Relaxed structures: Ti2ZrVGe2

In Ti2ZrVGe2, every Zr atom was replaced by Hf or Ta. Each began in the structure of Ti2ZrVGe2, and the atoms and the lattice relaxed within its symmetry.

Ti2ZrVGe2 (P-4m2), relaxed in LDA (GPAW):
{"group": "P-4m2", "cell": {"a": 3.635, "c": 7.192}, "sites": [["Ge", "2g", 0, 0.5, 0.7201], ["Ti", "2g", 0, 0.5, 0.3625], ["V", "1b", 0.5, 0.5, 0], ["Zr", "1a", 0, 0, 0]]}

Ti2ZrVGe2 (P-4m2), relaxed in vdW-DF3-opt2 (Quantum ESPRESSO):
{"group": "P-4m2", "cell": {"a": 3.695, "c": 7.261}, "sites": [["Ge", "2g", 0, 0.5, 0.7203], ["Ti", "2g", 0, 0.5, 0.3618], ["V", "1b", 0.5, 0.5, 0], ["Zr", "1a", 0, 0, 0]]}

Ti2HfVGe2 (P-4m2), relaxed in PBEsol (our DFT code):
{"group": "P-4m2", "cell": {"a": 3.678, "c": 7.188}, "sites": [["Ge", "2g", 0, 0.5, 0.7226], ["Hf", "1a", 0, 0, 0], ["Ti", "2g", 0, 0.5, 0.3606], ["V", "1b", 0.5, 0.5, 0]]}

Ti2HfVGe2 (P-4m2), relaxed in LDA (GPAW):
{"group": "P-4m2", "cell": {"a": 3.637, "c": 7.145}, "sites": [["Ge", "2g", 0, 0.5, 0.7214], ["Hf", "1a", 0, 0, 0], ["Ti", "2g", 0, 0.5, 0.361], ["V", "1b", 0.5, 0.5, 0]]}

Ti2HfVGe2 (P-4m2), relaxed in vdW-DF3-opt2 (Quantum ESPRESSO):
{"group": "P-4m2", "cell": {"a": 3.692, "c": 7.208}, "sites": [["Ge", "2g", 0, 0.5, 0.7218], ["Hf", "1a", 0, 0, 0], ["Ti", "2g", 0, 0.5, 0.3602], ["V", "1b", 0.5, 0.5, 0]]}

Ti2HfVGe2 (P-4m2), relaxed in HSE06 (our DFT code):
{"group": "P-4m2", "cell": {"a": 3.721, "c": 7.195}, "sites": [["Ge", "2g", 0, 0.5, 0.7229], ["Hf", "1a", 0, 0, 0], ["Ti", "2g", 0, 0.5, 0.3603], ["V", "1b", 0.5, 0.5, 0]]}

Ti2TaVGe2 (P-4m2), relaxed in PBEsol (our DFT code):
{"group": "P-4m2", "cell": {"a": 3.633, "c": 7.105}, "sites": [["Ge", "2g", 0, 0.5, 0.7262], ["Ta", "1a", 0, 0, 0], ["Ti", "2g", 0, 0.5, 0.3604], ["V", "1b", 0.5, 0.5, 0]]}

Ti2TaVGe2 (P-4m2), relaxed in LDA (GPAW):
{"group": "P-4m2", "cell": {"a": 3.598, "c": 7.054}, "sites": [["Ge", "2g", 0, 0.5, 0.7253], ["Ta", "1a", 0, 0, 0], ["Ti", "2g", 0, 0.5, 0.3605], ["V", "1b", 0.5, 0.5, 0]]}

Ti2TaVGe2 (P-4m2), relaxed in vdW-DF3-opt2 (Quantum ESPRESSO):
{"group": "P-4m2", "cell": {"a": 3.646, "c": 7.126}, "sites": [["Ge", "2g", 0, 0.5, 0.7255], ["Ta", "1a", 0, 0, 0], ["Ti", "2g", 0, 0.5, 0.3604], ["V", "1b", 0.5, 0.5, 0]]}

Ti2TaVGe2 (P-4m2), relaxed in HSE06 (our DFT code):
{"group": "P-4m2", "cell": {"a": 3.651, "c": 7.127}, "sites": [["Ge", "2g", 0, 0.5, 0.7276], ["Ta", "1a", 0, 0, 0], ["Ti", "2g", 0, 0.5, 0.3621], ["V", "1b", 0.5, 0.5, 0]]}

Ti2TaVGe2 (P-4m2), held on the lattice of Ti2ZrVGe2, relaxed in r2SCAN (our DFT code):
{"group": "P-4m2", "cell": {"a": 3.724, "c": 7.264}, "sites": [["Ge", "2g", 0, 0.5, 0.7289], ["Ta", "1a", 0, 0, 0], ["Ti", "2g", 0, 0.5, 0.36], ["V", "1b", 0.5, 0.5, 0]]}

Ti2TaVGe2 (P-4m2), held on the lattice of Ti2ZrVGe2, relaxed in PBEsol (our DFT code):
{"group": "P-4m2", "cell": {"a": 3.678, "c": 7.239}, "sites": [["Ge", "2g", 0, 0.5, 0.728], ["Ta", "1a", 0, 0, 0], ["Ti", "2g", 0, 0.5, 0.3607], ["V", "1b", 0.5, 0.5, 0]]}

Ti2TaVGe2 (P-4m2), held on the lattice of Ti2ZrVGe2, relaxed in LDA (GPAW):
{"group": "P-4m2", "cell": {"a": 3.635, "c": 7.192}, "sites": [["Ge", "2g", 0, 0.5, 0.727], ["Ta", "1a", 0, 0, 0], ["Ti", "2g", 0, 0.5, 0.3612], ["V", "1b", 0.5, 0.5, 0]]}

Ti2TaVGe2 (P-4m2), held on the lattice of Ti2ZrVGe2, relaxed in vdW-DF3-opt2 (Quantum ESPRESSO):
{"group": "P-4m2", "cell": {"a": 3.695, "c": 7.261}, "sites": [["Ge", "2g", 0, 0.5, 0.7272], ["Ta", "1a", 0, 0, 0], ["Ti", "2g", 0, 0.5, 0.3606], ["V", "1b", 0.5, 0.5, 0]]}

Ti2TaVGe2 (P-4m2), held on the lattice of Ti2ZrVGe2, relaxed in HSE06 (our DFT code):
{"group": "P-4m2", "cell": {"a": 3.724, "c": 7.236}, "sites": [["Ge", "2g", 0, 0.5, 0.7295], ["Ta", "1a", 0, 0, 0], ["Ti", "2g", 0, 0.5, 0.3613], ["V", "1b", 0.5, 0.5, 0]]}
